Relaxed structures: YPt

A uniaxial stress strained YPt along [001]. Positive strain is tensile. The atoms and the rest of the lattice relaxed, so that the only stress is the imposed one.

YPt (Pnma), relaxed in r2SCAN (VASP):
{"group": "Pnma", "cell": {"a": 7.067, "b": 4.493, "c": 5.564}, "sites": [["Pt", "4c", 0.0431, 0.75, 0.3466], ["Y", "4c", 0.1822, 0.75, 0.8597]]}

YPt (Pnma), -2.4% uniaxial strain along [001], relaxed in r2SCAN (VASP):
{"group": "Pnma", "cell": {"a": 7.108, "b": 4.552, "c": 5.43}, "sites": [["Pt", "4c", 0.0424, 0.75, 0.3469], ["Y", "4c", 0.1837, 0.75, 0.8579]]}

YPt (Pnma), -2.4% uniaxial strain along [001], relaxed in PBEsol (VASP):
{"group": "Pnma", "cell": {"a": 6.982, "b": 4.53, "c": 5.38}, "sites": [["Pt", "4c", 0.0415, 0.75, 0.3471], ["Y", "4c", 0.1833, 0.75, 0.8578]]}

YPt (Pnma), -1.2% uniaxial strain along [001], relaxed in r2SCAN (VASP):
{"group": "Pnma", "cell": {"a": 7.087, "b": 4.522, "c": 5.497}, "sites": [["Pt", "4c", 0.0429, 0.75, 0.3468], ["Y", "4c", 0.1829, 0.75, 0.8588]]}

YPt (Pnma), -1.2% uniaxial strain along [001], relaxed in PBEsol (VASP):
{"group": "Pnma", "cell": {"a": 6.956, "b": 4.504, "c": 5.446}, "sites": [["Pt", "4c", 0.042, 0.75, 0.3473], ["Y", "4c", 0.1823, 0.75, 0.8588]]}

YPt (Pnma), +1.2% uniaxial strain along [001], relaxed in r2SCAN (VASP):
{"group": "Pnma", "cell": {"a": 7.052, "b": 4.463, "c": 5.631}, "sites": [["Pt", "4c", 0.0431, 0.75, 0.3463], ["Y", "4c", 0.1817, 0.75, 0.8606]]}

YPt (Pnma), +1.2% uniaxial strain along [001], relaxed in PBEsol (VASP):
{"group": "Pnma", "cell": {"a": 6.913, "b": 4.451, "c": 5.578}, "sites": [["Pt", "4c", 0.0425, 0.75, 0.3472], ["Y", "4c", 0.1809, 0.75, 0.8607]]}

YPt (Pnma), +2.4% uniaxial strain along [001], relaxed in r2SCAN (VASP):
{"group": "Pnma", "cell": {"a": 7.046, "b": 4.43, "c": 5.697}, "sites": [["Pt", "4c", 0.043, 0.75, 0.3459], ["Y", "4c", 0.1813, 0.75, 0.8615]]}

YPt (Pnma), +2.4% uniaxial strain along [001], relaxed in PBEsol (VASP):
{"group": "Pnma", "cell": {"a": 6.899, "b": 4.423, "c": 5.644}, "sites": [["Pt", "4c", 0.0424, 0.75, 0.347], ["Y", "4c", 0.1805, 0.75, 0.8616]]}

YPt (Pnma), +2.4% uniaxial strain along [001], other dimensions held, relaxed in r2SCAN (VASP):
{"group": "Pnma", "cell": {"a": 7.067, "b": 4.493, "c": 5.697}, "sites": [["Pt", "4c", 0.0427, 0.75, 0.3468], ["Y", "4c", 0.1819, 0.75, 0.8613]]}

YPt (Pnma), +2.4% uniaxial strain along [001], other dimensions held, relaxed in PBEsol (VASP):
{"group": "Pnma", "cell": {"a": 6.932, "b": 4.478, "c": 5.644}, "sites": [["Pt", "4c", 0.0421, 0.75, 0.3479], ["Y", "4c", 0.1811, 0.75, 0.8614]]}
